Relaxed structures: InScN2

In InScN2, one N atom in 18 (site 2 of 6) was replaced by C, O or Ge. All runs used one cell of 36 atoms, in which the atoms and the lattice relaxed.

C substituting for N (site 2 of 6) in InScN2 (Cm), 1 in 18, spin-polarized, relaxed in PBEsol:
36
Lattice="-6.1945 5.3397 -0.0788 6.1945 5.3397 0.0788 1.947 0 -8.0283" pbc="T T T"
N 4.656 3.566 -7.265
N -1.512 5.34 -7.338
N 4.656 7.114 -7.265
N 1.937 1.766 -6.831
N 1.942 5.34 -6.762
N 1.937 8.913 -6.831
Sc -3.319 5.34 -6.288
Sc 2.857 3.543 -6.198
Sc 2.857 7.136 -6.198
In -0.013 1.765 -5.815
In -0.008 5.34 -5.778
In -0.013 8.915 -5.815
N -0.057 3.537 -4.598
N -0.057 7.142 -4.598
N 6.098 5.34 -4.501
N -2.797 5.34 -4.252
N 3.416 3.524 -4.186
N 3.416 7.155 -4.186
Sc -1.885 3.572 -3.581
Sc -1.885 7.108 -3.581
Sc 4.246 5.34 -3.51
In -4.706 5.34 -3.206
In 1.518 3.509 -3.124
In 1.518 7.171 -3.124
C 1.338 5.34 -1.993
N 1.408 1.746 -1.897
N 1.408 8.934 -1.897
N -1.589 3.561 -1.489
N -1.589 7.119 -1.489
N 4.564 5.34 -1.427
In -0.531 1.77 -0.904
In -0.531 8.91 -0.904
In -0.538 5.34 -0.82
Sc -3.392 3.562 -0.433
Sc -3.392 7.118 -0.433
Sc 2.772 5.34 -0.328

O substituting for N (site 2 of 6) in InScN2 (Cm), 1 in 18, relaxed in PBEsol:
36
Lattice="-6.2562 5.312 -0.0859 6.2562 5.312 0.0859 1.9567 0 -8.0047" pbc="T T T"
N -1.54 5.312 -7.335
N 4.704 3.558 -7.244
N 4.704 7.067 -7.244
N 1.952 1.773 -6.789
N 1.958 5.312 -6.805
N 1.952 8.851 -6.789
Sc -3.354 5.312 -6.279
Sc 2.898 3.542 -6.19
Sc 2.898 7.082 -6.19
In -0.006 1.768 -5.797
In -0.009 5.312 -5.794
In -0.006 8.857 -5.797
N -0.094 3.547 -4.561
N -0.094 7.077 -4.561
N 6.181 5.312 -4.475
N -2.845 5.312 -4.245
N 3.403 3.552 -4.148
N 3.403 7.072 -4.148
Sc -1.939 3.543 -3.584
Sc -1.939 7.081 -3.584
Sc 4.341 5.312 -3.505
In -4.75 5.312 -3.187
In 1.493 3.498 -3.136
In 1.493 7.126 -3.136
N 1.42 1.776 -1.874
O 1.407 5.312 -1.859
N 1.42 8.848 -1.874
N -1.607 3.536 -1.509
N -1.607 7.088 -1.509
N 4.621 5.312 -1.416
In -0.524 1.764 -0.891
In -0.604 5.312 -0.858
In -0.524 8.86 -0.891
Sc -3.417 3.533 -0.443
Sc 2.835 5.312 -0.354
Sc -3.417 7.091 -0.443

Ge substituting for N (site 2 of 6) in InScN2 (Cm), 1 in 18, spin-polarized, relaxed in PBEsol:
36
Lattice="-6.3473 5.3201 -0.103 6.3473 5.3201 0.103 1.9646 0 -8.0961" pbc="T T T"
N -1.569 5.32 -7.462
N 4.799 3.526 -7.234
N 4.799 7.115 -7.234
N 1.979 1.778 -6.913
N 1.979 8.862 -6.913
N 1.819 5.32 -6.762
Sc -3.398 5.32 -6.405
Sc 2.926 3.574 -6.306
Sc 2.926 7.066 -6.306
In 0.013 1.795 -5.849
In -0.118 5.32 -5.8
In 0.013 8.846 -5.849
N -0.172 3.514 -4.615
N -0.172 7.127 -4.615
N 6.206 5.32 -4.527
N 3.456 3.524 -4.281
N -2.934 5.32 -4.342
N 3.456 7.117 -4.281
Sc -2.017 3.548 -3.636
Sc -2.017 7.092 -3.636
Sc 4.32 5.32 -3.522
In 1.516 3.455 -3.301
In -4.876 5.32 -3.295
In 1.516 7.185 -3.301
N 1.451 1.753 -1.963
N 1.451 8.888 -1.963
Ge 1.51 5.32 -1.613
N -1.737 3.485 -1.532
N 4.868 5.32 -1.471
N -1.737 7.155 -1.532
In -0.467 1.828 -0.962
In -0.467 8.812 -0.962
In -0.889 5.32 -0.732
Sc -3.52 3.492 -0.478
Sc -3.52 7.148 -0.478
Sc 3.417 5.32 0.02
